Relaxed structures: MgZnSe2

The Mg and Zn atoms of MgZnSe2 were arranged in different patterns on the sites that they share. All patterns used one cell of 16 atoms with 8 of these sites, and the atoms and the lattice relaxed.

MgZnSe2 (P3m1), P3m1 order with 25% unlike pairs, relaxed in PBE (GPAW):
{"group": "P3m1", "cell": {"a": 4.139, "c": 13.578}, "sites": [["Mg", "1a", 0, 0, 0.2452], ["Mg", "1c", "2/3", "1/3", 0.5047], ["Se", "1a", 0, 0, 0.0534], ["Se", "1b", "1/3", "2/3", 0.5715], ["Se", "1c", "2/3", "1/3", 0.3137], ["Se", "1c", "2/3", "1/3", 0.8123], ["Zn", "1b", "1/3", "2/3", 0.7543], ["Zn", "1c", "2/3", "1/3", 0.995]]}

MgZnSe2 (P63mc), P3m1 order with 50% unlike pairs, relaxed in PBE (GPAW):
{"group": "P6_3mc", "cell": {"a": 4.14, "c": 13.583}, "sites": [["Mg", "2b", "1/3", "2/3", 0.7501], ["Se", "2a", 0, 0, 0.3171], ["Se", "2b", "1/3", "2/3", 0.5582], ["Zn", "2a", 0, 0, 0.4997]]}

MgZnSe2 (P3m1), P3m1 order with 38% unlike pairs, relaxed in PBE (GPAW):
{"group": "P3m1", "cell": {"a": 4.139, "c": 27.161}, "sites": [["Mg", "1a", 0, 0, 0.3739], ["Mg", "1b", "1/3", "2/3", 0.7533], ["Mg", "1c", "2/3", "1/3", 0.1239], ["Mg", "1c", "2/3", "1/3", 0.624], ["Se", "1a", 0, 0, 0.4699], ["Se", "1a", 0, 0, 0.9701], ["Se", "1b", "1/3", "2/3", 0.0903], ["Se", "1b", "1/3", "2/3", 0.3404], ["Se", "1b", "1/3", "2/3", 0.5905], ["Se", "1b", "1/3", "2/3", 0.849], ["Se", "1c", "2/3", "1/3", 0.2198], ["Se", "1c", "2/3", "1/3", 0.7194], ["Zn", "1a", 0, 0, 0.8785], ["Zn", "1b", "1/3", "2/3", 0.2491], ["Zn", "1b", "1/3", "2/3", 0.4992], ["Zn", "1b", "1/3", "2/3", 0.9989]]}

MgZnSe2 (P3m1), P3m1 order with 12% unlike pairs, relaxed in PBE (GPAW):
{"group": "P3m1", "cell": {"a": 4.137, "c": 27.164}, "sites": [["Mg", "1a", 0, 0, 0.382], ["Mg", "1b", "1/3", "2/3", 0.2523], ["Mg", "1b", "1/3", "2/3", 0.9932], ["Mg", "1c", "2/3", "1/3", 0.123], ["Se", "1a", 0, 0, 0.4778], ["Se", "1a", 0, 0, 0.9598], ["Se", "1b", "1/3", "2/3", 0.0886], ["Se", "1b", "1/3", "2/3", 0.3477], ["Se", "1b", "1/3", "2/3", 0.5984], ["Se", "1b", "1/3", "2/3", 0.8393], ["Se", "1c", "2/3", "1/3", 0.2183], ["Se", "1c", "2/3", "1/3", 0.7191], ["Zn", "1a", 0, 0, 0.8684], ["Zn", "1b", "1/3", "2/3", 0.507], ["Zn", "1b", "1/3", "2/3", 0.7479], ["Zn", "1c", "2/3", "1/3", 0.6274]]}
